Relaxed structures: LaIrRhSb2

One point defect at a time was put into LaIrRhSb2: Sb-on-Rh antisite; Sb vacancy (4-fold site); Sb vacancy (5-fold site). The perfect cell has 30 atoms. Its lattice was held, and the atoms relaxed.

LaIrRhSb2 (P4/nmm), relaxed in r2SCAN:
{"group": "P4/nmm", "origin": 2, "cell": {"a": 4.603, "c": 10.347}, "sites": [["Ir", "2c", 0.25, 0.25, 0.3798], ["La", "2c", 0.25, 0.25, 0.7504], ["Rh", "2a", 0.25, 0.75, 0], ["Sb", "2b", 0.25, 0.75, 0.5], ["Sb", "2c", 0.25, 0.25, 0.1277]]}

A neutral Sb-on-Rh antisite in LaIrRhSb2 (P4/nmm), 30-atom cell, relaxed in r2SCAN:
30
Lattice="4.6028 4.6028 0 -9.2057 4.6028 0 0 0 10.3469" pbc="T T T"
Sb -0.007 0.342 0.014
Rh -2.161 2.132 0.004
Rh -4.437 4.509 0.007
Rh -2.296 6.802 0.002
Sb -4.707 6.754 1.269
Sb -4.557 2.309 1.353
Sb -0.038 2.757 1.518
La -6.945 4.573 2.565
La -2.387 4.693 2.597
La 2.383 4.657 2.607
Ir -4.618 2.309 3.941
Ir -4.599 6.905 3.877
Ir 0.012 2.277 4.006
Sb -2.32 2.312 5.161
Sb -4.62 4.612 5.169
Sb -0.002 4.611 5.165
Sb -6.875 6.889 5.173
Sb -2.31 6.909 5.17
Sb -4.59 9.169 5.17
Ir -6.911 4.593 6.423
Ir -2.313 4.611 6.383
Ir 2.317 4.599 6.38
La -0.039 2.23 7.662
La 0.036 6.849 7.747
La -4.561 6.922 7.827
Sb 2.07 4.459 8.927
Sb -6.619 4.518 8.982
Sb -2.267 4.508 8.969
Rh 2.053 2.159 10.342
Rh -0.064 4.755 10.304

A neutral Sb-on-Rh antisite in LaIrRhSb2 (P4/nmm), 30-atom cell, relaxed in PBEsol:
30
Lattice="4.5519 4.5519 0 -9.1039 4.5519 0 0 0 10.3392" pbc="T T T"
Sb 0.006 0.301 0.012
Rh -4.379 4.453 0.011
Rh -2.278 6.746 0.001
Sb -4.663 6.674 1.269
Sb -4.513 2.279 1.355
Sb -0.047 2.713 1.512
La -6.871 4.519 2.567
La -2.36 4.636 2.595
La 2.35 4.602 2.605
Ir -4.548 6.831 3.853
Ir -0.014 6.833 3.92
Ir 0.012 2.246 3.983
Sb -2.293 2.284 5.158
Sb -4.57 4.562 5.162
Sb 0 4.555 5.163
Sb -6.799 6.813 5.171
Sb -2.284 6.831 5.164
Sb -4.539 9.067 5.167
Ir -6.837 4.542 6.439
Ir 2.294 4.547 6.395
Ir -2.288 4.558 6.395
La -0.036 2.204 7.668
La 0.034 6.778 7.741
La -4.503 6.849 7.813
Sb 2.05 4.419 8.922
Sb -6.532 4.484 8.977
Sb -2.238 4.464 8.957
Rh -2.161 2.131 10.338
Rh 2.04 2.162 10.336
Rh -0.062 4.693 10.297

A neutral Sb vacancy (4-fold site) in LaIrRhSb2 (P4/nmm), 30-atom cell, relaxed in r2SCAN:
{"group": "C222", "cell": {"a": 6.509, "b": 19.528, "c": 10.347}, "sites": [["Ir", "4k", 0.25, 0.25, 0.6174], ["Ir", "8l", 0.2453, 0.4178, 0.3752], ["La", "4k", 0.25, 0.25, 0.2524], ["La", "8l", 0.2496, 0.4188, 0.7457], ["Rh", "2a", 0, 0, 0], ["Rh", "2b", 0, 0.5, 0], ["Rh", "4g", 0, 0.168, 0], ["Rh", "4g", 0, 0.334, 0], ["Sb", "2c", 0, 0.5, 0.5], ["Sb", "4h", 0, 0.1604, 0.5], ["Sb", "4h", 0, 0.3333, 0.5], ["Sb", "4k", 0.25, 0.25, 0.8701], ["Sb", "8l", 0.2475, 0.0836, 0.1266]]}

A neutral Sb vacancy (4-fold site) in LaIrRhSb2 (P4/nmm), 30-atom cell, relaxed in PBEsol:
{"group": "C222", "cell": {"a": 6.437, "b": 19.312, "c": 10.339}, "sites": [["Ir", "4k", 0.25, 0.25, 0.6184], ["Ir", "8l", 0.2498, 0.4191, 0.375], ["La", "4k", 0.25, 0.25, 0.2529], ["La", "8l", 0.2495, 0.0811, 0.7458], ["Rh", "2a", 0, 0, 0], ["Rh", "2b", 0, 0.5, 0], ["Rh", "4g", 0, 0.1675, 0], ["Rh", "4g", 0, 0.3335, 0], ["Sb", "2c", 0, 0.5, 0.5], ["Sb", "4h", 0, 0.1609, 0.5], ["Sb", "4h", 0, 0.3342, 0.5], ["Sb", "4k", 0.25, 0.25, 0.8693], ["Sb", "8l", 0.2486, 0.0836, 0.1277]]}

A neutral Sb vacancy (5-fold site) in LaIrRhSb2 (P4/nmm), 30-atom cell, relaxed in r2SCAN:
{"group": "Cmm2", "cell": {"a": 6.509, "b": 19.528, "c": 10.347}, "sites": [["Ir", "2a", 0, 0, 0.6224], ["Ir", "2b", 0, 0.5, 0.3733], ["Ir", "4e", 0, 0.1652, 0.3787], ["Ir", "4e", 0, 0.3333, 0.6269], ["La", "2a", 0, 0, 0.2455], ["La", "2b", 0, 0.5, 0.7612], ["La", "4e", 0, 0.1643, 0.7577], ["La", "4e", 0, 0.3339, 0.2423], ["Rh", "4c", 0.25, 0.25, 0.0035], ["Rh", "8f", 0.2222, 0.0739, 0.9904], ["Sb", "2b", 0, 0.5, 0.118], ["Sb", "4c", 0.25, 0.25, 0.5016], ["Sb", "4e", 0, 0.1658, 0.1246], ["Sb", "4e", 0, 0.3368, 0.8817], ["Sb", "8f", 0.2477, 0.4169, 0.503]]}

A neutral Sb vacancy (5-fold site) in LaIrRhSb2 (P4/nmm), 30-atom cell, relaxed in PBEsol:
{"group": "Cmm2", "cell": {"a": 6.437, "b": 19.312, "c": 10.339}, "sites": [["Ir", "2a", 0, 0, 0.634], ["Ir", "2b", 0, 0.5, 0.3716], ["Ir", "4e", 0, 0.1644, 0.3759], ["Ir", "4e", 0, 0.3334, 0.6302], ["La", "2a", 0, 0, 0.2456], ["La", "2b", 0, 0.5, 0.761], ["La", "4e", 0, 0.1655, 0.7586], ["La", "4e", 0, 0.3339, 0.2417], ["Rh", "4c", 0.25, 0.25, 0.0033], ["Rh", "8f", 0.217, 0.0721, 0.9858], ["Sb", "2b", 0, 0.5, 0.117], ["Sb", "4c", 0.25, 0.25, 0.501], ["Sb", "4e", 0, 0.1649, 0.1235], ["Sb", "4e", 0, 0.3383, 0.8839], ["Sb", "8f", 0.2492, 0.4174, 0.5049]]}
